Relaxed structures: Ga4Te3Se

The Se and Te atoms of Ga4Te3Se were arranged in different patterns on the sites that they share. All patterns used one cell of 16 atoms with 8 of these sites, and the atoms and the lattice relaxed.

Ga4Te3Se (P3m1), relaxed in r2SCAN+D3(BJ):
{"group": "P3m1", "cell": {"a": 3.998, "c": 16.741}, "sites": [["Ga", "1a", 0, 0, 0.1818], ["Ga", "1a", 0, 0, 0.3264], ["Ga", "1c", "2/3", "1/3", 0.6698], ["Ga", "1c", "2/3", "1/3", 0.8151], ["Se", "1a", 0, 0, 0.6074], ["Te", "1a", 0, 0, 0.8917], ["Te", "1c", "2/3", "1/3", 0.1048], ["Te", "1c", "2/3", "1/3", 0.4031]]}

Ga4Te3Se (P-3m1), P-3m1 order with 17% unlike pairs, relaxed in PBE+D3(BJ):
{"group": "P-3m1", "cell": {"a": 4.009, "c": 32.918}, "sites": [["Ga", "2d", "1/3", "2/3", 0.0904], ["Ga", "2d", "1/3", "2/3", 0.1647], ["Ga", "2d", "1/3", "2/3", 0.5907], ["Ga", "2d", "1/3", "2/3", 0.6647], ["Se", "2d", "1/3", "2/3", 0.8029], ["Te", "2d", "1/3", "2/3", 0.2956], ["Te", "2d", "1/3", "2/3", 0.4491], ["Te", "2d", "1/3", "2/3", 0.9494]]}

Ga4Te3Se (P-6m2), relaxed in PBE+D3(BJ):
{"group": "P-6m2", "cell": {"a": 4.009, "c": 32.917}, "sites": [["Ga", "2g", 0, 0, 0.2077], ["Ga", "2g", 0, 0, 0.2817], ["Ga", "2i", "2/3", "1/3", 0.0373], ["Ga", "2i", "2/3", "1/3", 0.463], ["Se", "2g", 0, 0, 0.0696], ["Te", "2g", 0, 0, 0.4232], ["Te", "2i", "2/3", "1/3", 0.168], ["Te", "2i", "2/3", "1/3", 0.3215]]}

Ga4Te3Se (P-3m1), P-3m1 order with 0% unlike pairs, relaxed in r2SCAN+D3(BJ):
{"group": "P-3m1", "cell": {"a": 3.998, "c": 33.467}, "sites": [["Ga", "2d", "1/3", "2/3", 0.3358], ["Ga", "2d", "1/3", "2/3", 0.4082], ["Ga", "2d", "1/3", "2/3", 0.8476], ["Ga", "2d", "1/3", "2/3", 0.9203], ["Se", "2d", "1/3", "2/3", 0.0486], ["Te", "2d", "1/3", "2/3", 0.1908], ["Te", "2d", "1/3", "2/3", 0.5534], ["Te", "2d", "1/3", "2/3", 0.7027]]}

Ga4Te3Se (P-3m1), P-3m1 order with 0% unlike pairs, relaxed in PBE+D3(BJ):
{"group": "P-3m1", "cell": {"a": 4.009, "c": 32.897}, "sites": [["Ga", "2d", "1/3", "2/3", 0.3353], ["Ga", "2d", "1/3", "2/3", 0.4093], ["Ga", "2d", "1/3", "2/3", 0.8459], ["Ga", "2d", "1/3", "2/3", 0.9203], ["Se", "2d", "1/3", "2/3", 0.0475], ["Te", "2d", "1/3", "2/3", 0.1939], ["Te", "2d", "1/3", "2/3", 0.5509], ["Te", "2d", "1/3", "2/3", 0.7046]]}
